Relaxed structures: MgZn3O4

In MgZn3O4, one Zn atom in 12 (site 1 of 2) was replaced by Ni or Ga. All runs used one cell of 32 atoms, in which the atoms and the lattice relaxed.

Ni substituting for Zn (site 1 of 2) in MgZn3O4 (I-42m), 1 in 12, spin-polarized, relaxed in PBEsol (Quantum ESPRESSO):
{"group": "I-4", "cell": {"a": 6.463, "c": 18.038}, "sites": [["Mg", "8g", 0.2487, 0.2508, 0.8744], ["Ni", "2d", 0, 0.5, 0.75], ["O", "8g", 0.0001, 0.2507, 0.8105], ["O", "8g", 0.0006, 0.749, 0.5627], ["O", "8g", 0.0008, 0.2508, 0.3131], ["O", "8g", 0.0009, 0.7511, 0.0634], ["Zn", "2a", 0, 0, 0], ["Zn", "2b", 0, 0, 0.5], ["Zn", "2c", 0, 0.5, 0.25], ["Zn", "4e", 0, 0, 0.2513], ["Zn", "4f", 0, 0.5, 0.0009], ["Zn", "8g", 0.249, 0.7496, 0.8746]]}

Ga substituting for Zn (site 1 of 2) in MgZn3O4 (I-42m), 1 in 12, relaxed in PBEsol (Quantum ESPRESSO):
{"group": "I-4", "cell": {"a": 6.455, "c": 18.249}, "sites": [["Ga", "2d", 0, 0.5, 0.75], ["Mg", "8g", 0.2488, 0.2501, 0.3756], ["O", "8g", 0.0002, 0.2479, 0.0637], ["O", "8g", 0.0014, 0.2498, 0.3127], ["O", "8g", 0.0019, 0.7486, 0.5623], ["O", "8g", 0.002, 0.261, 0.81], ["Zn", "2a", 0, 0, 0], ["Zn", "2b", 0, 0, 0.5], ["Zn", "2c", 0, 0.5, 0.25], ["Zn", "4e", 0, 0, 0.2514], ["Zn", "4f", 0, 0.5, 0.0011], ["Zn", "8g", 0.2468, 0.752, 0.3759]]}
